Relaxed structures: TiCo

The crystal structure of TiCo was changed from P-6m2 to CsCl type or CuPt type. The composition was held, and the atoms and the lattice relaxed within each structure's symmetry.

TiCo (P-6m2), unstable to distortion according to a learned potential, relaxed in PBEsol (VASP):
{"group": "P-6m2", "cell": {"a": 2.821, "c": 3.756}, "sites": [["Co", "1d", "1/3", "2/3", 0.5], ["Ti", "1a", 0, 0, 0]]}

TiCo (R-3m), unstable to distortion according to a learned potential, relaxed in PBEsol (VASP):
{"group": "R-3m", "cell": {"a": 2.838, "c": 11.148}, "sites": [["Co", "3b", 0, 0, 0.5], ["Ti", "3a", 0, 0, 0]]}
